Relaxed structures: PdN2O6

One point defect at a time was put into a sheet of PdN2O6: N vacancy; O vacancy (site 1 of 3); Pd vacancy. The perfect cell has 36 atoms. Its lattice was held, and the atoms relaxed.

A sheet of PdN2O6, relaxed in HSE06 (our DFT code):
36
Lattice="-5.7421 8.1684 0 -5.7421 -8.1684 0 0 0 17.4842" pbc="T T F"
O -6.015 -6.246 6.562
O -8.341 -2.162 6.562
O -2.598 -2.162 6.562
O -6.015 1.922 6.562
O -7.457 -4.849 7.286
O -6.898 -0.765 7.286
O -1.156 -0.765 7.286
O -7.457 3.32 7.286
N -6.731 -5.877 7.437
N -7.624 -1.793 7.437
N -1.882 -1.793 7.437
N -6.731 2.291 7.437
O -6.814 -6.47 8.566
O -7.541 -2.386 8.566
O -1.799 -2.386 8.566
O -6.814 1.698 8.566
Pd -2.871 -4.084 8.742
Pd -5.742 0 8.742
Pd 0 0 8.742
Pd -2.871 4.084 8.742
O -4.67 -1.698 8.918
O -9.685 2.386 8.918
O -3.943 2.386 8.918
O -4.67 6.47 8.918
N -4.753 -2.291 10.047
N -9.602 1.793 10.047
N -3.86 1.793 10.047
N -4.753 5.877 10.047
O -4.027 -3.32 10.198
O -10.328 0.765 10.198
O -4.586 0.765 10.198
O -4.027 4.849 10.198
O -5.469 -1.922 10.922
O -8.886 2.162 10.922
O -3.144 2.162 10.922
O -5.469 6.246 10.922

A sheet of PdN2O6, relaxed in PBEsol (our DFT code):
36
Lattice="-5.6572 8.1349 0 -5.6572 -8.1349 0 0 0 17.4842" pbc="T T F"
O -5.917 -6.244 6.539
O -8.226 -2.177 6.539
O -2.569 -2.177 6.539
O -5.917 1.891 6.539
O -7.36 -4.81 7.266
O -6.783 -0.743 7.266
O -1.126 -0.743 7.266
O -7.36 3.325 7.266
N -6.631 -5.858 7.424
N -7.512 -1.791 7.424
N -1.855 -1.791 7.424
N -6.631 2.277 7.424
O -6.722 -6.443 8.579
O -7.421 -2.375 8.579
O -1.764 -2.375 8.579
O -6.722 1.692 8.579
Pd -2.829 -4.067 8.742
Pd -5.657 0 8.742
Pd 0 0 8.742
Pd -2.829 4.067 8.742
O -4.592 -1.692 8.905
O -9.551 2.375 8.905
O -3.893 2.375 8.905
O -4.592 6.443 8.905
N -4.683 -2.277 10.06
N -9.46 1.791 10.06
N -3.802 1.791 10.06
N -4.683 5.858 10.06
O -3.954 -3.325 10.218
O -10.189 0.743 10.218
O -4.532 0.743 10.218
O -3.954 4.81 10.218
O -5.398 -1.891 10.945
O -8.745 2.177 10.945
O -3.088 2.177 10.945
O -5.398 6.244 10.945

A sheet of PdN2O6, relaxed in r2SCAN (our DFT code):
36
Lattice="-5.5858 8.2097 0 -5.5858 -8.2097 0 0 0 17.4842" pbc="T T F"
O -5.801 -6.304 6.558
O -8.164 -2.199 6.558
O -2.578 -2.199 6.558
O -5.801 1.906 6.558
O -7.227 -4.849 7.263
O -6.738 -0.744 7.263
O -1.152 -0.744 7.263
O -7.227 3.36 7.263
N -6.524 -5.908 7.428
N -7.44 -1.804 7.428
N -1.854 -1.804 7.428
N -6.524 2.301 7.428
O -6.647 -6.498 8.572
O -7.317 -2.393 8.572
O -1.732 -2.393 8.572
O -6.647 1.711 8.572
Pd -2.793 -4.105 8.742
Pd -5.586 0 8.742
Pd 0 0 8.742
Pd -2.793 4.105 8.742
O -4.525 -1.711 8.912
O -9.44 2.393 8.912
O -3.854 2.393 8.912
O -4.525 6.498 8.912
N -4.647 -2.301 10.056
N -9.317 1.804 10.056
N -3.731 1.804 10.056
N -4.647 5.908 10.056
O -3.945 -3.36 10.221
O -10.02 0.744 10.221
O -4.434 0.744 10.221
O -3.945 4.849 10.221
O -5.371 -1.906 10.926
O -8.594 2.199 10.926
O -3.008 2.199 10.926
O -5.371 6.304 10.926

A sheet of PdN2O6, relaxed in vdW-DF3-opt2 (Quantum ESPRESSO) (doubtful: it relaxed to a cell whose proportions differ from the given one's by over 8%):
36
Lattice="-5.3857 8.3061 0 -5.3857 -8.3061 0 0 0 17.4842" pbc="T T F"
O -5.528 -6.383 6.522
O -7.936 -2.23 6.522
O -2.551 -2.23 6.522
O -5.528 1.923 6.522
O -6.939 -4.882 7.238
O -6.526 -0.729 7.238
O -1.14 -0.729 7.238
O -6.939 3.424 7.238
N -6.258 -5.976 7.395
N -7.206 -1.823 7.395
N -1.821 -1.823 7.395
N -6.258 2.33 7.395
O -6.417 -6.579 8.547
O -7.048 -2.426 8.547
O -1.662 -2.426 8.547
O -6.417 1.727 8.547
Pd -2.693 -4.153 8.742
Pd -5.386 0 8.742
Pd 0 0 8.742
Pd -2.693 4.153 8.742
O -4.355 -1.727 8.937
O -9.11 2.426 8.937
O -3.724 2.426 8.937
O -4.355 6.579 8.937
N -4.514 -2.33 10.089
N -8.951 1.823 10.089
N -3.565 1.823 10.089
N -4.514 5.976 10.089
O -3.833 -3.424 10.246
O -9.631 0.729 10.246
O -4.246 0.729 10.246
O -3.833 4.882 10.246
O -5.243 -1.923 10.962
O -8.221 2.23 10.962
O -2.835 2.23 10.962
O -5.243 6.383 10.962

A neutral N vacancy in a sheet of PdN2O6, 36-atom cell, spin-polarized, relaxed in HSE06 (our DFT code):
35
Lattice="-5.7421 8.1684 0 -5.7421 -8.1684 0 0 0 17.4842" pbc="T T F"
O -5.999 -6.259 6.526
O -2.534 -2.221 6.495
O -8.29 -2.135 6.54
O -1.128 -0.798 7.241
O -7.517 3.232 7.228
O -7.421 -4.847 7.261
O -6.885 -0.722 7.302
N -6.712 -5.889 7.404
N -7.592 -1.767 7.43
N -1.834 -1.842 7.381
O -6.834 2.124 7.395
O -6.808 -6.492 8.526
O -7.51 -2.376 8.549
O -1.751 -2.44 8.506
Pd -8.578 -4.082 8.716
O -6.802 1.709 8.669
Pd -8.587 4.043 8.696
Pd -5.733 8.148 8.707
Pd -5.737 0.03 8.771
O -4.627 -1.665 8.895
O -9.684 2.363 8.894
O -3.903 2.386 8.899
O -4.647 6.462 8.888
N -4.706 -2.28 10.012
N -9.617 1.781 10.029
N -3.826 1.813 10.039
N -4.733 5.865 10.016
O -3.986 -3.314 10.149
O -10.347 0.754 10.178
O -4.564 0.797 10.212
O -3.995 4.847 10.171
O -5.417 -1.921 10.897
O -8.915 2.156 10.912
O -3.104 2.19 10.906
O -5.46 6.224 10.886

A neutral N vacancy in a sheet of PdN2O6, 36-atom cell, spin-polarized, relaxed in PBEsol (our DFT code):
35
Lattice="-5.6572 8.1349 0 -5.6572 -8.1349 0 0 0 17.4842" pbc="T T F"
O -5.897 -6.256 6.506
O -8.175 -2.16 6.511
O -2.489 -2.235 6.472
O -7.326 -4.811 7.24
O -1.087 -0.771 7.222
O -7.416 3.266 7.228
O -6.764 -0.711 7.271
N -6.609 -5.868 7.393
N -7.478 -1.773 7.41
N -1.8 -1.832 7.371
O -6.812 2.07 7.363
O -6.708 -6.459 8.543
O -1.723 -2.409 8.529
O -7.392 -2.368 8.559
Pd -8.453 -4.067 8.715
Pd -11.298 -0.015 8.709
O -6.702 1.685 8.684
Pd -8.453 4.032 8.699
Pd -5.658 0.027 8.762
O -4.554 -1.664 8.88
O -9.537 2.352 8.88
O -3.857 2.373 8.884
O -4.566 6.436 8.876
N -4.641 -2.267 10.024
N -9.462 1.78 10.043
N -3.774 1.808 10.049
N -4.661 5.847 10.029
O -3.918 -3.32 10.17
O -10.197 0.736 10.2
O -4.516 0.772 10.227
O -3.923 4.807 10.19
O -5.353 -1.889 10.916
O -8.758 2.172 10.933
O -3.056 2.201 10.928
O -5.385 6.226 10.91

A neutral N vacancy in a sheet of PdN2O6, 36-atom cell, spin-polarized, relaxed in r2SCAN (our DFT code):
35
Lattice="-5.5858 8.2097 0 -5.5858 -8.2097 0 0 0 17.4842" pbc="T T F"
O -5.774 -6.311 6.528
O -8.124 -2.173 6.541
O -2.517 -2.248 6.495
O -7.179 -4.842 7.245
O -1.128 -0.769 7.224
O -7.281 3.294 7.219
O -6.735 -0.699 7.281
N -6.493 -5.913 7.401
N -7.417 -1.776 7.424
N -1.812 -1.842 7.376
O -6.642 2.127 7.378
O -6.626 -6.512 8.539
O -1.694 -2.434 8.518
O -7.293 -2.379 8.56
Pd -8.341 -4.103 8.719
O -6.625 1.712 8.684
Pd -8.347 4.063 8.693
Pd -5.573 8.191 8.709
Pd -5.583 0.029 8.766
O -4.49 -1.687 8.88
O -9.42 2.361 8.882
O -3.806 2.389 8.889
O -4.507 6.485 8.881
N -4.608 -2.298 10.012
N -9.318 1.785 10.036
N -3.691 1.817 10.042
N -4.633 5.891 10.023
O -3.914 -3.365 10.162
O -10.025 0.729 10.199
O -4.403 0.767 10.226
O -3.919 4.84 10.192
O -5.326 -1.911 10.892
O -8.61 2.19 10.913
O -2.963 2.219 10.906
O -5.368 6.277 10.888

A neutral O vacancy (site 1 of 3) in a sheet of PdN2O6, 36-atom cell, relaxed in HSE06 (our DFT code):
35
Lattice="-5.7421 8.1684 0 -5.7421 -8.1684 0 0 0 17.4842" pbc="T T F"
O -2.571 -2.199 6.538
O -8.302 -2.142 6.546
O -6.02 -6.255 6.556
O -7.447 -4.843 7.28
O -1.151 -0.787 7.274
O -6.882 -0.735 7.294
O -7.507 3.212 7.298
N -6.736 -5.882 7.43
N -7.6 -1.772 7.432
N -1.862 -1.828 7.418
N -6.824 2.194 7.441
O -1.771 -2.429 8.54
O -6.835 -6.482 8.554
O -7.523 -2.37 8.558
O -6.829 1.714 8.594
Pd -8.597 -4.069 8.736
Pd -0.016 -0.008 8.74
Pd -8.617 4.059 8.741
Pd -5.747 0.033 8.765
O -4.649 -1.654 8.923
O -9.709 2.376 8.936
O -3.933 2.406 8.92
O -4.665 6.478 8.919
N -4.746 -2.261 10.045
N -4.745 5.88 10.046
N -9.649 1.794 10.073
N -3.853 1.824 10.056
O -4.033 -3.295 10.192
O -10.381 0.768 10.218
O -4.594 0.809 10.222
O -4.004 4.863 10.198
O -5.467 -1.892 10.917
O -3.128 2.192 10.924
O -5.469 6.235 10.919
O -8.949 2.168 10.958

A neutral O vacancy (site 1 of 3) in a sheet of PdN2O6, 36-atom cell, relaxed in PBEsol (our DFT code):
35
Lattice="-5.6572 8.1349 0 -5.6572 -8.1349 0 0 0 17.4842" pbc="T T F"
O -5.922 -6.254 6.535
O -8.184 -2.156 6.521
O -2.535 -2.218 6.511
O -7.35 -4.803 7.261
O -1.118 -0.766 7.255
O -6.755 -0.716 7.269
O -7.433 3.2 7.269
N -6.637 -5.863 7.418
N -7.481 -1.769 7.416
N -1.831 -1.827 7.404
N -6.749 2.166 7.415
O -6.745 -6.453 8.569
O -7.401 -2.356 8.57
O -1.735 -2.419 8.552
O -6.732 1.705 8.596
Pd -8.469 -4.049 8.736
Pd -0.018 -0.007 8.743
Pd -8.491 4.042 8.74
Pd -5.657 0.031 8.76
O -4.568 -1.651 8.91
O -9.575 2.364 8.926
O -3.884 2.399 8.908
O -4.588 6.451 8.909
N -4.672 -2.246 10.062
N -9.509 1.792 10.09
N -3.792 1.821 10.067
N -4.674 5.863 10.062
O -3.955 -3.297 10.218
O -10.246 0.749 10.242
O -4.533 0.784 10.237
O -3.928 4.827 10.219
O -5.394 -1.855 10.941
O -3.068 2.205 10.945
O -5.398 6.235 10.946
O -8.808 2.182 10.984

A neutral O vacancy (site 1 of 3) in a sheet of PdN2O6, 36-atom cell, relaxed in r2SCAN (our DFT code):
35
Lattice="-5.5858 8.2097 0 -5.5858 -8.2097 0 0 0 17.4842" pbc="T T F"
O -8.133 -2.177 6.548
O -2.559 -2.223 6.536
O -5.794 -6.305 6.56
O -7.208 -4.838 7.265
O -1.15 -0.759 7.257
O -6.72 -0.717 7.27
O -7.283 3.249 7.271
N -6.52 -5.907 7.428
N -7.418 -1.781 7.425
N -1.839 -1.83 7.411
N -6.621 2.205 7.422
O -1.707 -2.433 8.545
O -6.659 -6.504 8.566
O -7.303 -2.373 8.569
O -6.652 1.726 8.592
Pd -8.361 -4.089 8.74
Pd -0.014 -0.007 8.744
Pd -8.381 4.08 8.737
Pd -5.587 0.029 8.759
O -4.506 -1.674 8.913
O -9.452 2.376 8.928
O -3.838 2.411 8.913
O -4.523 6.503 8.915
N -4.643 -2.276 10.052
N -9.354 1.799 10.081
N -3.717 1.828 10.062
N -4.644 5.907 10.056
O -3.954 -3.34 10.214
O -10.065 0.744 10.242
O -4.433 0.78 10.236
O -3.926 4.859 10.221
O -5.373 -1.877 10.916
O -2.985 2.22 10.925
O -5.379 6.288 10.923
O -8.644 2.199 10.96

A neutral O vacancy (site 1 of 3) in a sheet of PdN2O6, 36-atom cell, relaxed in vdW-DF3-opt2 (Quantum ESPRESSO) (doubtful: it relaxed to a cell whose proportions differ from the given one's by over 8%):
35
Lattice="-5.3857 8.3061 0 -5.3857 -8.3061 0 0 0 17.4842" pbc="T T F"
O -5.511 -6.383 6.526
O -7.9 -2.211 6.511
O -2.537 -2.249 6.5
O -6.911 -4.87 7.241
O -6.503 -0.703 7.242
O -1.137 -0.744 7.231
O -7.014 3.302 7.232
N -6.246 -5.975 7.396
N -7.18 -1.802 7.392
N -1.806 -1.848 7.377
N -6.375 2.227 7.374
O -6.425 -6.586 8.54
O -1.635 -2.468 8.516
O -7.028 -2.406 8.544
O -6.418 1.746 8.559
Pd -8.056 -4.137 8.74
Pd -0.011 -0.008 8.744
Pd -8.083 4.129 8.736
Pd -5.383 0.031 8.755
O -4.331 -1.688 8.939
O -3.707 2.446 8.938
O -4.349 6.583 8.94
O -9.121 2.409 8.956
N -4.505 -2.302 10.086
N -8.987 1.818 10.118
N -3.546 1.847 10.093
N -4.507 5.974 10.089
O -3.838 -3.4 10.242
O -3.81 4.891 10.248
O -9.675 0.728 10.27
O -4.24 0.763 10.26
O -5.243 -1.891 10.952
O -8.272 2.23 11.001
O -2.806 2.25 10.959
O -5.25 6.367 10.958
